HfNb3Si2C6 (P3m1)

This crystal was derived from ZrNb3Si2C6 (P3m1; itself made from SiC by substitution) by replacing Zr by Hf.

We optimised the atoms and lattice with plane-wave r2SCAN in VASP, keeping the symmetry. For comparison we relaxed it with PBE (VASP) and the machine-learned potential PET-OMAD-S.

Computing times, on virtual CPUs of a shared server
Method | k-points | One run
r2SCAN (VASP) | 12×12×2 | not given
r2SCAN (GPAW) | 12×12×2 | 2.5 min on 8 CPUs
PBE (VASP) | 12×12×2 | not given
SCAN (VASP) | 12×12×2 | not given
PET-OMAD-S | n/a | under 1 s on 1 CPU
One run is the wall time to compute the 12-atom cell from scratch, at fixed geometry with those k-points, plus any analysis of its bands, orbitals and charges, which differs between methods.

The density of states is a broadened average over interpolated bands, and can be 20% or more from the value at the Fermi level itself. The formation energy's elemental references include diamond-cubic C.

Trigonal, P3m1 (No. 156), with a = 3.306 Å, c = 16.721 Å
C 1a (0, 0, 0.1403), 1a (0, 0, 0.6202), 1c (2/3, 1/3, 0.2878), 1b (1/3, 2/3, 0.7931), 1b (1/3, 2/3, 0.4360), 1c (2/3, 1/3, 0.9682)
Si 1c (2/3, 1/3, 0.1744), 1b (1/3, 2/3, 0.3241)
Hf 1a (0, 0, 0.4893)
Nb 1b (1/3, 2/3, 0.6684), 1c (2/3, 1/3, 0.8407), 1a (0, 0, 0.0113)

Formation energy (eV/atom): r2SCAN gives −0.144, PBE gives −0.041, PET-OMAD-S gives 0.017
Volume per atom (Å³): r2SCAN gives 13.19, PBE gives 13.29, PET-OMAD-S gives 13.06
Bulk modulus (GPa): PET-OMAD-S gives 189
Density of states within 0.4 eV of E_F (states/eV per atom): r2SCAN gives 0.25, PBE gives 0.29

It has no band gap in r2SCAN, and the states at the Fermi level are mainly Nb d.

At 0 K, PET-OMAD-S finds no imaginary vibration in a supercell of 48 atoms.